Computed properties of Cs5KSbAs (P3m1)

This crystal was built from Cs5KBi2 (P-6m2) by replacing Bi by As, then making a 2 + 2 superlattice of As and Sb (0001) planes.

The geometry is from r2SCAN (VASP, 450 eV cutoff) under symmetry constraints. Single-point runs followed with the hybrid HSE06 (VASP). Values from PBEsol (VASP) follow a separate relaxation.

Computing times, on virtual CPUs of a shared Intel Xeon server
Method | k-points | One run
r2SCAN (VASP) | 6×6×1 | not given
r2SCAN (GPAW) | 6×6×1 | 17 min on 8 CPUs
PBEsol (VASP) | 6×6×1 | not given
TM (VASP) | 6×6×1 | not given
HSE06 (VASP) | 3×3×1 | not given
One run is the wall time to compute the 16-atom cell from scratch, at fixed geometry with those k-points, plus any analysis of its bands, orbitals and charges, which differs between methods.

Spin-orbit coupling is left out of the properties listed below, though the crystal holds Sb. The density of states is a broadened average over interpolated bands, and can be 20% or more from the value at the Fermi level itself.

The crystal is trigonal (P3m1). Its primitive cell in POSCAR format:
Cs5KSbAs
1.0
6.3272 0 0
-3.1636 5.4795 0
0 0 23.2859
K Cs Sb As
2 10 2 2
Direct
0 0 0.2531
0 0 0.747
0 0 0.9986
0 0 0.5026
0.3333 0.6667 0.1691
0.3333 0.6667 0.6631
0.3333 0.6667 0.3402
0.3333 0.6667 0.8271
0.6667 0.3333 0.08
0.6667 0.3333 0.5865
0.6667 0.3333 0.4234
0.6667 0.3333 0.9102
0.3333 0.6667 0.9963
0.6667 0.3333 0.2532
0.3333 0.6667 0.5032
0.6667 0.3333 0.7466

Property | Method and value
Band gap (eV) | r2SCAN gives 0.16, HSE06 gives 0.39, PBEsol gives 0.00
Formation energy (eV/atom) | r2SCAN gives −0.472, PBEsol gives −0.345
Volume per atom (Å³) | r2SCAN gives 50.46, PBEsol gives 47.87
Density of states within 0.4 eV of E_F (states/eV per atom) | PBEsol gives 0.50

TM in the program VASP disagrees on the density of states within 0.4 eV of E_F, giving 0.64 states/eV per atom.

At 0 K, the machine-learned potential PET-OMat-S finds no imaginary vibration in a supercell of 64 atoms.